Relaxed structures: WSeS

One point defect at a time was put into WSeS: W vacancy (next to 6 S); W vacancy (next to 6 Se); Se-on-W antisite (next to 6 Se). The perfect cell has 24 atoms. Its lattice was held, and the atoms relaxed.

A neutral W vacancy (next to 6 S) in WSeS (P-6m2), 24-atom cell, spin-polarized, relaxed in PBE+D3(BJ) (VASP):
{"group": "P-6m2", "cell": {"a": 6.428, "c": 12.468}, "sites": [["S", "2h", "1/3", "2/3", 0.1208], ["S", "6n", 0.3394, 0.1697, 0.1243], ["Se", "2g", 0, 0, 0.3625], ["Se", "6n", 0, 0.5, 0.3625], ["W", "1d", "1/3", "2/3", 0.5], ["W", "3j", 0.5073, 0.0145, 0], ["W", "3k", 0.3331, 0.1666, 0.5]]}

A neutral W vacancy (next to 6 Se) in WSeS (P-6m2), 24-atom cell, relaxed in PBE+D3(BJ) (VASP):
{"group": "P-6m2", "cell": {"a": 6.428, "c": 12.468}, "sites": [["S", "2g", 0, 0, 0.1245], ["S", "6n", 0.0001, 0.5001, 0.1248], ["Se", "2i", "2/3", "1/3", 0.3635], ["Se", "6n", 0.1603, 0.3206, 0.3664], ["W", "1e", "2/3", "1/3", 0], ["W", "3j", 0.1667, 0.3333, 0], ["W", "3k", 0.5003, 0.0005, 0.5]]}

A neutral Se-on-W antisite (next to 6 Se) in WSeS (P-6m2), 24-atom cell, spin-polarized, relaxed in PBE+D3(BJ) (VASP):
{"group": "Amm2", "cell": {"a": 12.468, "b": 6.428, "c": 11.134}, "sites": [["S", "4c", 0.1241, 0, 0.6683], ["S", "4c", 0.1244, 0, 0.1675], ["S", "8f", 0.1248, 0.2497, 0.4174], ["Se", "2b", 0.5, 0, 0.1049], ["Se", "4c", 0.3634, 0, 0.3349], ["Se", "4c", 0.3654, 0, 0.8359], ["Se", "8f", 0.3515, 0.2276, 0.5822], ["W", "2a", 0, 0, 0.3343], ["W", "2a", 0, 0, 0.8349], ["W", "2b", 0.5, 0, 0.6693], ["W", "4d", 0, 0.2498, 0.584], ["W", "4e", 0.5, 0.24, 0.422]]}
